Relaxed structures: ZnGa2Se4

Biaxial strain was applied to ZnGa2Se4 in the (001) plane. Positive strain is tensile. The atoms and the rest of the lattice relaxed, so that the only stress is the imposed one.

ZnGa2Se4 (I-4), -2% biaxial strain in the (001) plane, relaxed in PBEsol (VASP):
{"group": "I-4", "cell": {"a": 5.395, "c": 11.075}, "sites": [["Ga", "2a", 0, 0, 0], ["Ga", "2d", 0, 0.5, 0.75], ["Se", "8g", 0.2279, 0.2678, 0.1346], ["Zn", "2b", 0, 0, 0.5]]}

ZnGa2Se4 (I-4), -2% biaxial strain in the (001) plane, relaxed in r2SCAN (GPAW):
{"group": "I-4", "cell": {"a": 5.449, "c": 11.146}, "sites": [["Ga", "2a", 0, 0, 0], ["Ga", "2d", 0, 0.5, 0.75], ["Se", "8g", 0.2332, 0.2623, 0.1325], ["Zn", "2b", 0, 0, 0.5]]}

ZnGa2Se4 (I-4), -1% biaxial strain in the (001) plane, relaxed in PBEsol (VASP):
{"group": "I-4", "cell": {"a": 5.45, "c": 10.971}, "sites": [["Ga", "2a", 0, 0, 0], ["Ga", "2d", 0, 0.5, 0.75], ["Se", "8g", 0.2294, 0.2659, 0.1346], ["Zn", "2b", 0, 0, 0.5]]}

ZnGa2Se4 (I-4), -1% biaxial strain in the (001) plane, relaxed in r2SCAN (GPAW):
{"group": "I-4", "cell": {"a": 5.504, "c": 11.043}, "sites": [["Ga", "2a", 0, 0, 0], ["Ga", "2d", 0, 0.5, 0.75], ["Se", "8g", 0.2346, 0.2605, 0.1324], ["Zn", "2b", 0, 0, 0.5]]}

ZnGa2Se4 (I-4), +1% biaxial strain in the (001) plane, relaxed in PBEsol (VASP):
{"group": "I-4", "cell": {"a": 5.56, "c": 10.759}, "sites": [["Ga", "2a", 0, 0, 0], ["Ga", "2d", 0, 0.5, 0.75], ["Se", "8g", 0.2325, 0.2621, 0.1345], ["Zn", "2b", 0, 0, 0.5]]}

ZnGa2Se4 (I-4), +1% biaxial strain in the (001) plane, relaxed in r2SCAN (GPAW):
{"group": "I-4", "cell": {"a": 5.615, "c": 10.829}, "sites": [["Ga", "2a", 0, 0, 0], ["Ga", "2d", 0, 0.5, 0.75], ["Se", "8g", 0.2373, 0.2568, 0.1322], ["Zn", "2b", 0, 0, 0.5]]}

ZnGa2Se4 (I-4), +2% biaxial strain in the (001) plane, relaxed in PBEsol (VASP):
{"group": "I-4", "cell": {"a": 5.615, "c": 10.648}, "sites": [["Ga", "2a", 0, 0, 0], ["Ga", "2d", 0, 0.5, 0.75], ["Se", "8g", 0.234, 0.2603, 0.1344], ["Zn", "2b", 0, 0, 0.5]]}

ZnGa2Se4 (I-4), +2% biaxial strain in the (001) plane, relaxed in r2SCAN (GPAW):
{"group": "I-4", "cell": {"a": 5.671, "c": 10.719}, "sites": [["Ga", "2a", 0, 0, 0], ["Ga", "2d", 0, 0.5, 0.75], ["Se", "8g", 0.2387, 0.255, 0.1321], ["Zn", "2b", 0, 0, 0.5]]}

ZnGa2Se4 (I-4), +2% biaxial strain in the (001) plane, other dimensions held, relaxed in PBEsol (VASP):
{"group": "I-4", "cell": {"a": 5.615, "c": 10.866}, "sites": [["Ga", "2a", 0, 0, 0], ["Ga", "2d", 0, 0.5, 0.75], ["Se", "8g", 0.2355, 0.2586, 0.1331], ["Zn", "2b", 0, 0, 0.5]]}

ZnGa2Se4 (I-4), +2% biaxial strain in the (001) plane, other dimensions held, relaxed in r2SCAN (GPAW):
{"group": "I-4", "cell": {"a": 5.671, "c": 10.936}, "sites": [["Ga", "2a", 0, 0, 0], ["Ga", "2d", 0, 0.5, 0.75], ["Se", "8g", 0.2401, 0.2533, 0.1309], ["Zn", "2b", 0, 0, 0.5]]}
